C2H12F6N6Ti (C2/m)

The starting structure is Materials Project mp-696940.

VASP relaxed the cell in HSE06+D3, with PBE PAW potentials (H, C, N, F, Ti_sv), a 520 eV cutoff, Gaussian smearing of 0.02 eV, 25% exact exchange screened at 0.2 1/Å, and energies, forces and stresses corrected to twice the k-points along each axis by r2SCAN's change. That geometry also served for G0W0@r2SCAN (VASP). A copy was also relaxed with r2SCAN+D3(BJ) (our DFT code).

Computing times, on virtual CPUs of a shared Intel Xeon server
Method | k-points | One run
HSE06+D3 (VASP) | 3×3×3 | not given
r2SCAN+D3(BJ) (our DFT code) | 4×4×4 | 84 s on 1 CPU
r2SCAN-L (VASP) | 4×4×4 | not given
r2SCAN+rVV10 (our DFT code) | 4×4×4 | 41 s on 1 CPU
r2SCAN0 (our DFT code) | 2×2×2 | 54 s on 1 CPU
G0W0@r2SCAN (VASP) | 2×2×3 | not given
evGW@r2SCAN (VASP) | 2×2×2 | not given
G0W0+BSE (VASP) | 4×4×4 | not given
One run is the wall time to compute the 27-atom cell from scratch, at fixed geometry with those k-points, plus any analysis of its bands, orbitals and charges, which differs between methods. Semilocal runs correct the energies, forces and stresses of HSE06+D3 (VASP) for a coarse k-mesh, and a single run's time leaves them out. The time of a method with +BSE in its name includes its semilocal bands and screening, but not the run whose gap it borrows.

The G0W0@r2SCAN gap is rough, as its basis and k-mesh aren't fully converged. The formation energy's elemental references include diamond-cubic C. HSE06+D3 (VASP): In tests on layered crystals, this functional mostly had a layer's own lattice within 1%, but put the layers 2 to 3% too far apart. The HSE06+D3 k-mesh is coarse, which can put its gap about 0.05 eV off.

The crystal is monoclinic, C2/m (No. 12), with a = 12.819 Å, b = 7.346 Å, c = 6.047 Å, β = 114.7°. Its sites are H 8j (0.3555, 0.159, 0.270), 8j (0.2360, 0.276, 0.257), 8j (0.0788, 0.118, 0.258); C 4i (0.2258, 0, 0.273); N 8j (0.2781, 0.157, 0.277), 4i (0.1219, 0, 0.272); F 4i (0.6596, 0, 0.175), 8j (0.4858, 0.180, 0.204); Ti 2b (0, 1/2, 0).

Method | Band gap (eV) | Formation energy (eV/atom) | Volume per atom (Å³)
HSE06+D3 | 4.48 | n/a | 9.58
G0W0@r2SCAN | 7.07 | n/a | n/a
r2SCAN+D3(BJ) | 3.19 | −1.231 | 9.44

In HSE06+D3 the gap is nearly direct; the valence edge is mainly N p. evGW@r2SCAN tends to overestimate gaps. The self-consistent evGW@r2SCAN in the program VASP gives a band gap of 8.78 eV. Excitons were added by the Bethe-Salpeter equation (G0W0+BSE, in VASP), on r2SCAN bands moved rigidly to the gap of G0W0@r2SCAN. In tests, such excitons' binding energies lay 10 to 90% above those of published calculations. The ions are held still. In a polar crystal their screening weakens the real binding, at times severalfold if it is well under 1 eV. The equation's k-mesh and limited bands can put its refractive index 5% off, or 10% near the absorption edge. Too narrow a borrowed gap puts the excitons too low by as much, and an index too high. In G0W0+BSE, the lowest direct exciton's binding energy is 1.47 eV and the mean refractive index at 589 nm is 1.48. The binding energy counts from the smallest direct gap, and that exciton is dark or weak.

At 0 K, rVV10 in our DFT code finds no imaginary vibration at the zone centre.